Relaxed structures: BaSr2FeO5

In BaSr2FeO5, the spins of the Fe atoms were started parallel, alternating in sign from one plane of Fe to the next, or absent. Indices refer to the conventional cell of the ordered crystal (Immm). The atoms, the lattice and the sizes of the moments relaxed in each state.

BaSr2FeO5 (Immm), spins ferromagnetic, relaxed in PBEsol (VASP):
{"group": "Immm", "cell": {"a": 3.806, "b": 5.841, "c": 11.492}, "sites": [["Ba", "2a", 0, 0, 0], ["Fe", "2c", 0, 0, 0.5], ["O", "2d", 0, 0.5, 0], ["O", "8l", 0, 0.2303, 0.3779], ["Sr", "4j", 0, 0.5, 0.2109]]}

BaSr2FeO5 (Immm), spins ferromagnetic, relaxed in r2SCAN (VASP):
{"group": "Immm", "cell": {"a": 3.839, "b": 5.899, "c": 11.562}, "sites": [["Ba", "2a", 0, 0, 0], ["Fe", "2c", 0, 0, 0.5], ["O", "2d", 0, 0.5, 0], ["O", "8l", 0, 0.229, 0.3779], ["Sr", "4j", 0, 0.5, 0.2108]]}

BaSr2FeO5 (started in Immm), spins alternating (001) planes, relaxed in PBEsol (VASP):
{"group": "Pmmm", "cell": {"a": 3.804, "b": 5.84, "c": 11.495}, "sites": [["Ba", "1a", 0, 0, 0], ["Ba", "1h", 0.5, 0.5, 0.5], ["Fe", "1c", 0, 0, 0.5], ["Fe", "1f", 0.5, 0.5, 0], ["O", "1d", 0.5, 0, 0.5], ["O", "1e", 0, 0.5, 0], ["O", "4u", 0, 0.2302, 0.3781], ["O", "4v", 0.5, 0.2697, 0.1221], ["Sr", "2r", 0, 0.5, 0.2109], ["Sr", "2s", 0.5, 0, 0.2891]]}

BaSr2FeO5 (Immm), spins alternating (001) planes, relaxed in r2SCAN (VASP):
{"group": "Immm", "cell": {"a": 3.838, "b": 5.899, "c": 11.566}, "sites": [["Ba", "2a", 0, 0, 0], ["Fe", "2c", 0, 0, 0.5], ["O", "2d", 0, 0.5, 0], ["O", "8l", 0, 0.229, 0.3779], ["Sr", "4j", 0, 0.5, 0.2108]]}

BaSr2FeO5 (started in Immm), spins alternating (110) planes, relaxed in PBEsol (VASP):
{"group": "C2/m", "cell": {"a": 6.978, "b": 11.518, "c": 6.978, "beta": 114.19}, "sites": [["Ba", "2a", 0, 0, 0], ["Ba", "2d", 0, 0.5, 0.5], ["Fe", "2b", 0, 0.5, 0], ["Fe", "2c", 0, 0, 0.5], ["O", "4i", 0.2437, 0, 0.7436], ["O", "8j", 0.1144, 0.379, 0.8857], ["O", "8j", 0.1157, 0.1234, 0.3842], ["Sr", "8j", 0.2487, 0.2115, 0.749]]}

BaSr2FeO5 (started in Immm), spins alternating (110) planes, relaxed in r2SCAN (VASP) (doubtful):
{"group": "C2/m", "cell": {"a": 7.059, "b": 11.583, "c": 7.054, "beta": 113.62}, "sites": [["Ba", "2a", 0, 0, 0], ["Ba", "2d", 0, 0.5, 0.5], ["Fe", "2b", 0, 0.5, 0], ["Fe", "2c", 0, 0, 0.5], ["O", "4i", 0.2351, 0, 0.7353], ["O", "8j", 0.112, 0.3805, 0.8874], ["O", "8j", 0.1169, 0.1255, 0.3833], ["Sr", "8j", 0.2445, 0.2111, 0.746]]}

BaSr2FeO5 (Immm), no spin, relaxed in PBEsol (VASP):
{"group": "Immm", "cell": {"a": 3.652, "b": 5.896, "c": 11.634}, "sites": [["Ba", "2a", 0, 0, 0], ["Fe", "2c", 0, 0, 0.5], ["O", "2d", 0, 0.5, 0], ["O", "8l", 0, 0.2312, 0.3778], ["Sr", "4j", 0, 0.5, 0.2128]]}

BaSr2FeO5 (Immm), no spin, relaxed in r2SCAN (VASP):
{"group": "Immm", "cell": {"a": 3.671, "b": 5.958, "c": 11.716}, "sites": [["Ba", "2a", 0, 0, 0], ["Fe", "2c", 0, 0, 0.5], ["O", "2d", 0, 0.5, 0], ["O", "8l", 0, 0.2302, 0.3778], ["Sr", "4j", 0, 0.5, 0.2128]]}
